Relaxed structures: InBi2Te4

The In and Bi atoms of InBi2Te4 were arranged in different patterns on the sites that they share. All patterns used one cell of 14 atoms with 6 of these sites, and the atoms and the lattice relaxed.

InBi2Te4 (R-3m), R-3m order with 40% unlike pairs, relaxed in r2SCAN+D3(BJ) (VASP):
{"group": "R-3m", "cell": {"a": 4.376, "c": 41.877}, "sites": [["Bi", "6c", 0, 0, 0.4254], ["In", "3a", 0, 0, 0], ["Te", "6c", 0, 0, 0.1335], ["Te", "6c", 0, 0, 0.2908]]}

InBi2Te4 (R-3m), R-3m order with 40% unlike pairs, relaxed in rev-vdW-DF2 (VASP):
{"group": "R-3m", "cell": {"a": 4.419, "c": 41.373}, "sites": [["Bi", "6c", 0, 0, 0.4268], ["In", "3a", 0, 0, 0], ["Te", "6c", 0, 0, 0.1358], ["Te", "6c", 0, 0, 0.2895]]}

InBi2Te4 (R3m), R3m order with 30% unlike pairs, relaxed in rev-vdW-DF2 (VASP):
{"group": "R3m", "cell": {"a": 4.413, "c": 83.429}, "sites": [["Bi", "3a", 0, 0, 0.2864], ["Bi", "3a", 0, 0, 0.5015], ["Bi", "3a", 0, 0, 0.7125], ["Bi", "3a", 0, 0, 0.7857], ["In", "3a", 0, 0, 0.2164], ["In", "3a", 0, 0, 0.9994], ["Te", "3a", 0, 0, 0.067], ["Te", "3a", 0, 0, 0.1442], ["Te", "3a", 0, 0, 0.355], ["Te", "3a", 0, 0, 0.4314], ["Te", "3a", 0, 0, 0.5671], ["Te", "3a", 0, 0, 0.6448], ["Te", "3a", 0, 0, 0.8566], ["Te", "3a", 0, 0, 0.9322]]}

InBi2Te4 (R-3m), R-3m order with 20% unlike pairs, relaxed in r2SCAN+D3(BJ) (VASP):
{"group": "R-3m", "cell": {"a": 4.358, "c": 85.402}, "sites": [["Bi", "6c", 0, 0, 0.0374], ["Bi", "6c", 0, 0, 0.2477], ["In", "6c", 0, 0, 0.466], ["Te", "6c", 0, 0, 0.1067], ["Te", "6c", 0, 0, 0.1842], ["Te", "6c", 0, 0, 0.3163], ["Te", "6c", 0, 0, 0.395]]}

InBi2Te4 (R-3m), R-3m order with 20% unlike pairs, relaxed in rev-vdW-DF2 (VASP):
{"group": "R-3m", "cell": {"a": 4.402, "c": 84.091}, "sites": [["Bi", "6c", 0, 0, 0.2521], ["Bi", "6c", 0, 0, 0.4633], ["In", "6c", 0, 0, 0.0332], ["Te", "6c", 0, 0, 0.1054], ["Te", "6c", 0, 0, 0.1824], ["Te", "6c", 0, 0, 0.3174], ["Te", "6c", 0, 0, 0.393]]}

InBi2Te4 (R3m), R3m order with 10% unlike pairs, relaxed in r2SCAN+D3(BJ) (VASP):
{"group": "R3m", "cell": {"a": 4.43, "c": 81.619}, "sites": [["Bi", "3a", 0, 0, 0.2148], ["Bi", "3a", 0, 0, 0.289], ["Bi", "3a", 0, 0, 0.4991], ["Bi", "3a", 0, 0, 0.783], ["In", "3a", 0, 0, 0.0024], ["In", "3a", 0, 0, 0.7128], ["Te", "3a", 0, 0, 0.0643], ["Te", "3a", 0, 0, 0.1435], ["Te", "3a", 0, 0, 0.3568], ["Te", "3a", 0, 0, 0.4296], ["Te", "3a", 0, 0, 0.5683], ["Te", "3a", 0, 0, 0.6467], ["Te", "3a", 0, 0, 0.8552], ["Te", "3a", 0, 0, 0.9346]]}

InBi2Te4 (R3m), R3m order with 10% unlike pairs, relaxed in rev-vdW-DF2 (VASP):
{"group": "R3m", "cell": {"a": 4.453, "c": 81.427}, "sites": [["Bi", "3a", 0, 0, 0.2174], ["Bi", "3a", 0, 0, 0.5008], ["Bi", "3a", 0, 0, 0.7116], ["Bi", "3a", 0, 0, 0.7845], ["In", "3a", 0, 0, 0.2869], ["In", "3a", 0, 0, 0.9978], ["Te", "3a", 0, 0, 0.0665], ["Te", "3a", 0, 0, 0.1445], ["Te", "3a", 0, 0, 0.3541], ["Te", "3a", 0, 0, 0.4306], ["Te", "3a", 0, 0, 0.5713], ["Te", "3a", 0, 0, 0.6426], ["Te", "3a", 0, 0, 0.8566], ["Te", "3a", 0, 0, 0.9346]]}
